Li2NdMnCu (P4/nmm)

The starting structure is that of YCu2Sn2 (P4/nmm), with Y replaced by Nd, the Cu on one of its sites replaced by Mn, and Sn replaced by Li.

VASP relaxed the atoms and the lattice in PBE, with PBE PAW potentials (Li_sv, Mn_pv, Cu, Nd_3), a 520 eV cutoff, Gaussian smearing of 0.1 eV and 7×7×2 k-points along the computed cell's own vectors. The spins are collinear and spin–orbit coupling is left out, so no moment has an orbital part. An atom's moment is the part within a sphere round it, so the atoms' moments needn't add up to the cell's. In a test, such moments on V to Ni lay typically 0.2 to 0.4 μB from measured ordered moments. In a test, a search of spin orders like the one below ended with antiparallel spins for three in four known antiferromagnets, and with parallel ones for seven in eight ferromagnets.

Computing times, on virtual CPUs of a shared Intel Xeon server
Method | k-points | Work | Runs | Total CPU time
PBE (VASP) | 7×7×2 | 1 cell of 10 atoms, relaxed | 16 | 98 min
A total includes any relaxation, mostly from another method's geometry, and further runs for band edges, spin states, other properties or references, whose cells and meshes can differ.

The 4f electrons of Nd are frozen in the core, as in Nd³⁺, so no computed moment includes theirs. By Hund's rules the free ion has 3.27 μB, from spin and orbit together, and a crystal's field can lower that. The PBE formation energy is against the pure elements, each relaxed by the same method, and has no fitted corrections. In a test on known compounds, such values lay typically 0.05 eV per atom from measured enthalpies, and over 0.18 in one case of ten.

The crystal is tetragonal (P4/nmm). Its 10-atom cell in JSON:
{"lattice_angstrom": [[3.898, 0.0, 0.0], [0.0, 3.898, 0.0], [0.0, 0.0, 12.4855]], "species": ["Li", "Li", "Li", "Li", "Mn", "Mn", "Cu", "Cu", "Nd", "Nd"], "fractional": [[0.0, 0.0, 0.5], [0.5, 0.5, 0.5], [0.0, 0.5, 0.8589], [0.5, 0.0, 0.1411], [0.0, 0.0, 0.0], [0.5, 0.5, 0.0], [0.0, 0.5, 0.6496], [0.5, 0.0, 0.3504], [0.0, 0.5, 0.2528], [0.5, 0.0, 0.7472]]}

Spin moments in μB, without the 4f electrons of Nd, in the same order of atoms:
PBE: 0.00 0.00 0.00 0.00 3.60 −3.60 0.00 0.00 0.00 0.00

Property | Method and value
Net spin moment of the 10-atom cell, without the 4f electrons of Nd | PBE gives 0.00 μB
Formation energy | PBE gives 0.158 eV/atom
Volume | PBE gives 18.97 Å³ per atom

In PBE the state given has antiparallel spins that cancel, and no gap or one of under 0.1 eV. Its spins started with sizes of 4 μB on Mn. The crystal was first relaxed from a start with parallel spins, and two other patterns of signs were then tried at that geometry. The lower lay 75 meV per atom of Mn below the first state, so it was relaxed in its turn and is the one given. The first had parallel spins, with a net moment of 6.31 μB for this cell. An order that wasn't tried may lie lower. The relaxation kept the symmetry of the atoms and their starting spins. Any distortions of under 0.02 Å were then averaged out.

As the formation energy is positive, the crystal is unstable against its elements in this method.